Relaxed structures: FeNi4Al

Films of FeNi4Al with (100) faces were cut to different thicknesses. Each has the bulk's composition, and bare surfaces. Indices refer to the conventional cell of the ordered crystal (C2/m). The in-plane lattice was held at the bulk's, and all atoms relaxed.

The (100) surface of FeNi4Al (C2/m), 3.8 Å film, spin-polarized, relaxed in PBEsol:
6
Lattice="6.7588 0 0 0 2.5547 0 0 0 15.5375" pbc="T T F"
Ni 0.047 0 6.573
Ni 3.321 0 6.573
Fe 1.684 1.277 7.769
Al 5.063 1.277 7.769
Ni 0.047 0 8.965
Ni 3.321 0 8.965

The (100) surface of FeNi4Al (C2/m), 7.6 Å film, spin-polarized, relaxed in PBEsol:
12
Lattice="6.7588 0 0 0 2.5547 0 0 0 19.3259" pbc="T T F"
Ni 0.115 0 6.583
Ni 3.238 0 6.572
Al 5.047 1.277 7.659
Fe 1.686 1.277 7.851
Ni 3.391 0 9.046
Ni 6.721 0 9.024
Ni 1.66 1.277 10.28
Ni 5.089 1.277 10.302
Fe 3.365 0 11.475
Al 0.004 0 11.667
Ni 4.936 1.277 12.743
Ni 1.813 1.277 12.754

The (100) surface of FeNi4Al (C2/m), 11.4 Å film, spin-polarized, relaxed in PBEsol:
18
Lattice="6.7588 0 0 0 2.5547 0 0 0 23.1143" pbc="T T F"
Ni 0.124 0 6.581
Ni 3.232 0 6.574
Al 5.045 1.277 7.649
Fe 1.687 1.277 7.857
Ni 6.713 0 9.02
Ni 3.394 0 9.05
Ni 1.689 1.277 10.294
Ni 5.05 1.277 10.31
Fe 3.368 0 11.557
Al 6.747 0 11.557
Ni 1.685 1.277 12.804
Ni 5.046 1.277 12.82
Ni 0.022 0 14.094
Ni 3.341 0 14.064
Fe 5.048 1.277 15.257
Al 1.69 1.277 15.465
Ni 3.503 0 16.541
Ni 6.611 0 16.534

The (100) surface of FeNi4Al (C2/m), 15.2 Å film, spin-polarized, relaxed in PBEsol:
24
Lattice="6.7588 0 0 0 2.5547 0 0 0 26.9026" pbc="T T F"
Ni 0.124 0 6.584
Ni 3.229 0 6.575
Al 5.043 1.277 7.651
Fe 1.686 1.277 7.861
Ni 6.711 0 9.02
Ni 3.395 0 9.051
Ni 1.689 1.277 10.294
Ni 5.049 1.277 10.315
Fe 3.369 0 11.555
Al 6.746 0 11.557
Ni 1.687 1.277 12.804
Ni 5.045 1.277 12.827
Ni 3.373 0 14.076
Ni 6.732 0 14.098
Al 1.673 1.277 15.346
Fe 5.05 1.277 15.348
Ni 3.369 0 16.587
Ni 6.73 0 16.608
Ni 1.708 1.277 17.883
Ni 5.024 1.277 17.852
Fe 6.732 0 19.042
Al 3.376 0 19.252
Ni 1.536 1.277 20.319
Ni 5.19 1.277 20.328
